Relaxed structures: Ta2NbGe6

In Ta2NbGe6, every Nb atom was replaced by V, Zr or W. Each began in the structure of Ta2NbGe6, and the atoms and the lattice relaxed within its symmetry.

Ta2NbGe6 (C222), relaxed in r2SCAN+rVV10 (VASP):
{"group": "C222", "cell": {"a": 4.974, "b": 8.615, "c": 6.756}, "sites": [["Ge", "4g", 0, 0.336, 0], ["Ge", "8l", 0.2454, 0.4187, 0.3333], ["Nb", "2a", 0, 0, 0], ["Ta", "4k", 0.25, 0.25, 0.6653]]}

Ta2NbGe6 (C222), relaxed in HSE06 (our DFT code):
{"group": "C222", "cell": {"a": 4.96, "b": 8.592, "c": 6.74}, "sites": [["Ge", "4g", 0, 0.3363, 0], ["Ge", "8l", 0.2455, 0.4189, 0.3328], ["Nb", "2a", 0, 0, 0], ["Ta", "4k", 0.25, 0.25, 0.6654]]}

Ta2NbGe6 (C222), relaxed in HISS (our DFT code):
{"group": "C222", "cell": {"a": 4.941, "b": 8.558, "c": 6.701}, "sites": [["Ge", "4g", 0, 0.3367, 0], ["Ge", "8l", 0.2449, 0.4191, 0.3328], ["Nb", "2a", 0, 0, 0], ["Ta", "4k", 0.25, 0.25, 0.6655]]}

Ta2VGe6 (C222), relaxed in PBEsol (our DFT code):
{"group": "C222", "cell": {"a": 4.866, "b": 8.501, "c": 6.671}, "sites": [["Ge", "4g", 0, 0.3352, 0], ["Ge", "8l", 0.25, 0.4204, 0.3271], ["Ta", "4k", 0.25, 0.25, 0.663], ["V", "2a", 0, 0, 0]]}

Ta2VGe6 (C222), relaxed in r2SCAN+rVV10 (VASP):
{"group": "C222", "cell": {"a": 4.893, "b": 8.55, "c": 6.685}, "sites": [["Ge", "4g", 0, 0.3355, 0], ["Ge", "8l", 0.2494, 0.4207, 0.327], ["Ta", "4k", 0.25, 0.25, 0.663], ["V", "2a", 0, 0, 0]]}

Ta2VGe6 (C222), relaxed in HSE06 (our DFT code):
{"group": "C222", "cell": {"a": 4.877, "b": 8.532, "c": 6.669}, "sites": [["Ge", "4g", 0, 0.3354, 0], ["Ge", "8l", 0.2493, 0.4209, 0.3266], ["Ta", "4k", 0.25, 0.25, 0.6628], ["V", "2a", 0, 0, 0]]}

Ta2ZrGe6 (C222), relaxed in r2SCAN+rVV10 (VASP):
{"group": "C222", "cell": {"a": 5.032, "b": 8.662, "c": 6.847}, "sites": [["Ge", "4g", 0, 0.3395, 0], ["Ge", "8l", 0.2462, 0.4166, 0.3376], ["Ta", "4k", 0.25, 0.25, 0.6673], ["Zr", "2a", 0, 0, 0]]}

Ta2ZrGe6 (C222), relaxed in HSE06 (our DFT code):
{"group": "C222", "cell": {"a": 5.024, "b": 8.65, "c": 6.836}, "sites": [["Ge", "4g", 0, 0.3399, 0], ["Ge", "8l", 0.2462, 0.4167, 0.3375], ["Ta", "4k", 0.25, 0.25, 0.6672], ["Zr", "2a", 0, 0, 0]]}

Ta2WGe6 (C222), relaxed in LDA (GPAW):
{"group": "C222", "cell": {"a": 4.856, "b": 8.475, "c": 6.644}, "sites": [["Ge", "4g", 0, 0.3344, 0], ["Ge", "8l", 0.2469, 0.419, 0.3312], ["Ta", "4k", 0.25, 0.25, 0.6648], ["W", "2a", 0, 0, 0]]}

Ta2WGe6 (C222), relaxed in HSE06 (our DFT code):
{"group": "C222", "cell": {"a": 4.904, "b": 8.577, "c": 6.685}, "sites": [["Ge", "4g", 0, 0.3347, 0], ["Ge", "8l", 0.246, 0.4198, 0.3311], ["Ta", "4k", 0.25, 0.25, 0.664], ["W", "2a", 0, 0, 0]]}

Ta2WGe6 (C222), relaxed in HISS (our DFT code):
{"group": "C222", "cell": {"a": 4.881, "b": 8.542, "c": 6.647}, "sites": [["Ge", "4g", 0, 0.3349, 0], ["Ge", "8l", 0.2456, 0.42, 0.3311], ["Ta", "4k", 0.25, 0.25, 0.6639], ["W", "2a", 0, 0, 0]]}
